Relaxed structures: CrSBr

In a sheet of CrSBr, every Cr atom was replaced by Co, Ni, Ga or Dy. Each began in the structure of CrSBr, and the atoms and the in-plane lattice relaxed within its symmetry.

A sheet of CrSBr, spin-polarized, relaxed in LDA (VASP):
6
Lattice="4.6047 0 0 0 3.4417 0 0 0 18.601" pbc="T T F"
Br 2.302 1.721 6.531
Cr 2.302 0 8.292
S 0 0 8.736
S 2.302 1.721 9.865
Cr 0 1.721 10.309
Br 0 0 12.07

A sheet of CoSBr, relaxed in LDA (VASP):
6
Lattice="4.2924 0 0 0 3.325 0 0 0 18.5824" pbc="T T F"
Br 2.146 1.662 6.626
Co 2.146 0 8.306
S 0 0 8.861
S 2.146 1.662 9.722
Co 0 1.662 10.276
Br 0 0 11.957

A sheet of NiSBr, relaxed in LDA (VASP):
6
Lattice="4.528 0 0 0 3.3131 0 0 0 18.5638" pbc="T T F"
Br 2.264 1.657 6.639
Ni 2.264 0 8.324
S 0 0 8.781
S 2.264 1.657 9.783
Ni 0 1.657 10.24
Br 0 0 11.925

A sheet of GaSBr, unstable to distortion according to a learned potential, relaxed in LDA (VASP):
6
Lattice="4.9426 0 0 0 3.4866 0 0 0 18.7684" pbc="T T F"
Br 2.471 1.743 6.629
Ga 2.471 0 8.448
S 0 0 8.7
S 2.471 1.743 10.068
Ga 0 1.743 10.32
Br 0 0 12.139

A sheet of NiSBr, held on the lattice of CrSBr, relaxed in LDA (VASP):
6
Lattice="4.6048 0 0 0 3.443 0 0 0 18.601" pbc="T T F"
Br 2.302 1.721 6.739
Ni 2.302 0 8.373
S 0 0 8.812
S 2.302 1.721 9.789
Ni 0 1.721 10.228
Br 0 0 11.862
